MgCdZn2S4 (I-4)

This crystal was derived from CdZnS2 (I-42d) by replacing 50% of the Cd by Mg in an ordered pattern.

Structure relaxed by r2SCAN in our DFT code. Also run on that structure: the hybrid HSE06 (our DFT code). Relaxed separately: PBEsol (our DFT code) and the machine-learned potential PET-OMat-S.

Computing times, on virtual CPUs of a shared AMD EPYC server
Method | k-points | One run
r2SCAN (our DFT code) | 7×7×7 | 1.8 min on 1 CPU
PBEsol (our DFT code) | 7×7×7 | 53 s on 1 CPU
mBEEF (VASP) | 7×7×7 | not given
r2SCAN+D3(BJ) (our DFT code) | 7×7×7 | 43 s on 1 CPU
N12-SX (VASP) | 4×4×4 | not given
HSE06 (our DFT code) | 4×4×4 | 57 s on 2 CPUs
HSE06+BSE (VASP) | 7×7×7 | not given
PET-OMat-S | n/a | under 1 s on 1 CPU
One run is the wall time to compute the 8-atom cell from scratch, at fixed geometry with those k-points, plus any analysis of its bands, orbitals and charges, which differs between methods. The time of a method with +BSE in its name includes its semilocal bands and screening, but not the run whose gap it borrows.

The formation energy's elemental references include the S8 molecule.

The crystal is tetragonal (I-4). Its primitive cell in POSCAR format:
MgCdZn2S4
1.0
-2.8013 2.8013 5.523
2.8013 -2.8013 5.523
2.8013 2.8013 -5.523
S Zn Mg Cd
4 2 1 1
Direct
0.5987 0.6144 0.4697
0.3856 0.8553 0.9843
0.1447 0.129 0.5303
0.871 0.4013 0.0157
0.25 0.75 0.5
0.5 0.5 0
0.75 0.25 0.5
0 0 0

Mg has 4 S at 2.45 Å; Zn has 4 S at 2.34 to 2.35 Å; Cd has 4 S at 2.53 Å.

Property | Method and value
Band gap (eV) | r2SCAN gives 2.63, HSE06 gives 3.22, PBEsol gives 2.02
Formation energy (eV/atom) | r2SCAN gives −1.113, PBEsol gives −0.924, PET-OMat-S gives −0.918
Volume per atom (Å³) | r2SCAN gives 21.67, PBEsol gives 21.29, PET-OMat-S gives 22.29
Mean static permittivity | r2SCAN gives 8.1, PBEsol gives 8.6
Bulk modulus (GPa) | PBEsol gives 68, PET-OMat-S gives 61
Harmonic-mean electron mass (m_e) | r2SCAN gives 0.212, PBEsol gives 0.182
Harmonic-mean hole mass (m_e) | r2SCAN gives 0.47, PBEsol gives 0.41
Long-wavelength refractive index | r2SCAN gives 2.23, PBEsol gives 2.36

In r2SCAN the gap is direct; the valence edge is mainly S p. Excitons were added by the Bethe-Salpeter equation (HSE06+BSE, in VASP), on r2SCAN bands moved rigidly to the gap of HSE06. The equation's k-mesh and limited bands can put its refractive index 5% off, or 10% near the absorption edge. HSE06's gap is often 1 to 3 eV too narrow in a wide-gap crystal, and about 1 eV in a thin film, which puts the excitons too low by as much, and an index up to 15% too high. In HSE06+BSE, the mean refractive index at 589 nm is 2.48.

At 0 K, r2SCAN finds no imaginary vibration at the zone centre.